Relaxed structures: TaNbSb2

Films of TaNbSb2 with (100) faces were cut to different thicknesses. Each has the bulk's composition, and bare surfaces. Indices refer to the conventional cell of the ordered crystal (Imm2). On the tetragonal axes of the simpler crystal in which Nb and Ta aren't told apart, (100) is of the type {100}. The in-plane lattice was held at the bulk's, and all atoms relaxed.

The (100) surface of TaNbSb2 (Imm2), 3.7 Å film, relaxed in LDA (VASP):
8
Lattice="12.0541 0 0 0 3.6888 0 0 0 14.8321" pbc="T T F"
Sb 4.612 1.844 4.919
Ta 5.801 0 6.737
Nb 9.904 0 7.351
Sb 7.826 1.844 7.352
Sb 1.799 0 7.48
Nb 3.877 1.844 7.481
Ta 11.828 1.844 8.095
Sb 10.639 0 9.913

The (100) surface of TaNbSb2 (Imm2), 5.5 Å film, relaxed in LDA (VASP):
12
Lattice="12.0541 0 0 0 3.6888 0 0 0 16.6642" pbc="T T F"
Sb 1.958 0 5.966
Ta 11.785 1.844 6.129
Nb 9.787 0 6.726
Sb 4.59 1.844 6.867
Ta 6.121 0 8.332
Sb 11.89 0 8.332
Nb 1.884 1.844 8.332
Sb 8.294 1.844 8.332
Sb 4.59 1.844 9.798
Nb 9.787 0 9.938
Ta 11.785 1.844 10.535
Sb 1.958 0 10.698

The (100) surface of TaNbSb2 (Imm2), 7.3 Å film, relaxed in LDA (VASP):
16
Lattice="12.0541 0 0 0 3.6888 0 0 0 18.4963" pbc="T T F"
Sb 4.765 1.844 6.231
Sb 1.839 0 6.508
Nb 9.668 0 6.565
Ta 11.733 1.844 6.669
Ta 5.989 0 7.987
Sb 8.161 1.844 8.075
Nb 2.905 1.844 8.345
Sb 11.226 0 8.674
Sb 5.199 1.844 9.822
Nb 8.932 0 10.152
Sb 2.134 0 10.421
Ta 12.016 1.844 10.509
Ta 5.706 0 11.827
Nb 3.641 1.844 11.931
Sb 7.866 1.844 11.988
Sb 10.792 0 12.265
